Computed properties of Mg2La2Ag3AuGa2 (C2)

Mg2La2Ag3AuGa2 was derived from MgLaAu2Al (I-4m2) by replacing 75% of the Au by Ag in an ordered pattern, then replacing Al by Ga.

Method
Our DFT code relaxed the cell in r2SCAN, with our DFT code's soft PAW datasets, plane waves to 500 eV, Gaussian smearing of 0.1 eV. A copy was also relaxed with the hybrid HSE06 (our DFT code), PBEsol (our DFT code) and the machine-learned potential SevenNet-0.

Computing times, on virtual CPUs of a shared AMD EPYC server
Method | k-points | One run
r2SCAN (our DFT code) | 6×5×6 | 2.2 min on 1 CPU
PBEsol (our DFT code) | 6×5×6 | 83 s on 1 CPU
r2SCAN+SOC (our DFT code) | 6×5×6 | 89 s on 4 CPUs
TM (VASP) | 6×5×6 | not given
HSE06 (our DFT code) | 6×5×6 | 1.7 min on 8 CPUs
SevenNet-0 | n/a | under 1 s on 1 CPU
One run is the wall time to compute the 10-atom cell from scratch, at fixed geometry with those k-points, plus any analysis of its bands, orbitals and charges, which differs between methods.

HSE06 tends to make a metal's bands too wide and its moments too large, so a GGA is often nearer to measurement. The density of states is a broadened average over interpolated bands, and can be 20% or more from the value at the Fermi level itself.

Properties
Formation energy (eV/atom): r2SCAN gives −0.412, HSE06 gives −0.409, PBEsol gives −0.395, SevenNet-0 gives −0.389
Volume per atom (Å³): r2SCAN gives 22.26, HSE06 gives 22.54, PBEsol gives 21.59, SevenNet-0 gives 22.63
Bulk modulus (GPa): PBEsol gives 69, SevenNet-0 gives 57
Density of states at E_F (states/eV per atom): r2SCAN gives 0.63, HSE06 gives 0.52, PBEsol gives 0.62
Shear modulus (GPa): PBEsol gives 15, SevenNet-0 gives 10
Debye temperature from elasticity (K): PBEsol gives 173, SevenNet-0 gives 138

It has no band gap in r2SCAN. It has none in HSE06 either.

Stability
At 0 K, r2SCAN finds no imaginary vibration at the zone centre.

Structure
The crystal is monoclinic, C2 (No. 5), with a = 6.022 Å, b = 12.289 Å, c = 6.042 Å, β = 95.3°. Its sites are Mg 4c (0.245, 0.2447, 0.247); Ga 4c (0.249, 0.2586, 0.749); La 2a (0, 0.9919, 0), 2b (0, 0.4932, 1/2); Ag 2a (0, 0.6166, 0), 2b (0, 0.1129, 1/2), 2b (0, 0.8877, 1/2); Au 2a (0, 0.3911, 0).